Relaxed structures: SnGe13

Biaxial strain was applied to SnGe13 in the (010) plane. Positive strain is tensile. Indices refer to the conventional cell of the ordered crystal (Cm). On the cubic axes of the simpler crystal in which Ge and Sn aren't told apart, (010) is of the type {110}. The atoms and the rest of the lattice relaxed, so that the only stress is the imposed one.

SnGe13 (Cm), -1% biaxial strain in the (010) plane, relaxed in PBE (GPAW):
{"group": "Cm", "cell": {"a": 17.759, "b": 4.151, "c": 9.991, "beta": 111.92}, "sites": [["Ge", "2a", 0.0003, 0, 0.0067], ["Ge", "2a", 0.0706, 0.5, 0.4502], ["Ge", "2a", 0.1416, 0, 0.4208], ["Ge", "2a", 0.1454, 0, 0.1748], ["Ge", "2a", 0.2169, 0.5, 0.145], ["Ge", "2a", 0.2225, 0.5, 0.9007], ["Ge", "2a", 0.2827, 0, 0.6042], ["Ge", "2a", 0.2888, 0, 0.8581], ["Ge", "2a", 0.3529, 0.5, 0.5714], ["Ge", "2a", 0.3584, 0.5, 0.3256], ["Ge", "2a", 0.4263, 0, 0.2846], ["Ge", "2a", 0.43, 0, 0.0387], ["Ge", "2a", 0.4927, 0.5, 0.7546], ["Sn", "2a", 0.071, 0.5, 0.7145]]}

SnGe13 (Cm), -2% biaxial strain in the (010) plane, relaxed in PBE (GPAW):
{"group": "Cm", "cell": {"a": 17.58, "b": 4.174, "c": 9.89, "beta": 111.92}, "sites": [["Ge", "2a", 0.0001, 0, 0.0073], ["Ge", "2a", 0.0709, 0.5, 0.4498], ["Ge", "2a", 0.1412, 0, 0.4207], ["Ge", "2a", 0.1459, 0, 0.1744], ["Ge", "2a", 0.2166, 0.5, 0.1451], ["Ge", "2a", 0.223, 0.5, 0.9005], ["Ge", "2a", 0.2829, 0, 0.6038], ["Ge", "2a", 0.2886, 0, 0.8581], ["Ge", "2a", 0.3524, 0.5, 0.5716], ["Ge", "2a", 0.3587, 0.5, 0.3258], ["Ge", "2a", 0.4258, 0, 0.2849], ["Ge", "2a", 0.4304, 0, 0.0387], ["Ge", "2a", 0.4929, 0.5, 0.7546], ["Sn", "2a", 0.0706, 0.5, 0.7147]]}

SnGe13 (Cm), -3% biaxial strain in the (010) plane, relaxed in PBE (GPAW):
{"group": "Cm", "cell": {"a": 17.4, "b": 4.201, "c": 9.789, "beta": 111.92}, "sites": [["Ge", "2a", 0.0713, 0.5, 0.4493], ["Ge", "2a", 0.1407, 0, 0.4206], ["Ge", "2a", 0.1464, 0, 0.1739], ["Ge", "2a", 0.2164, 0.5, 0.1453], ["Ge", "2a", 0.2235, 0.5, 0.9002], ["Ge", "2a", 0.2831, 0, 0.6033], ["Ge", "2a", 0.2883, 0, 0.8582], ["Ge", "2a", 0.3519, 0.5, 0.572], ["Ge", "2a", 0.3591, 0.5, 0.3259], ["Ge", "2a", 0.4253, 0, 0.2853], ["Ge", "2a", 0.4307, 0, 0.0386], ["Ge", "2a", 0.4932, 0.5, 0.7545], ["Ge", "2a", 0.4998, 0.5, 0.008], ["Sn", "2a", 0.0703, 0.5, 0.715]]}

SnGe13 (Cm), -3% biaxial strain in the (010) plane, other dimensions held, relaxed in PBE (GPAW):
{"group": "Cm", "cell": {"a": 17.4, "b": 4.129, "c": 9.789, "beta": 111.92}, "sites": [["Ge", "2a", 0.0002, 0, 0.0078], ["Ge", "2a", 0.0708, 0.5, 0.4495], ["Ge", "2a", 0.141, 0, 0.4203], ["Ge", "2a", 0.1461, 0, 0.1742], ["Ge", "2a", 0.2168, 0.5, 0.1452], ["Ge", "2a", 0.2232, 0.5, 0.9006], ["Ge", "2a", 0.2826, 0, 0.6035], ["Ge", "2a", 0.2887, 0, 0.8579], ["Ge", "2a", 0.3522, 0.5, 0.5717], ["Ge", "2a", 0.3588, 0.5, 0.3262], ["Ge", "2a", 0.4256, 0, 0.2849], ["Ge", "2a", 0.4305, 0, 0.0388], ["Ge", "2a", 0.4928, 0.5, 0.7548], ["Sn", "2a", 0.0708, 0.5, 0.7146]]}
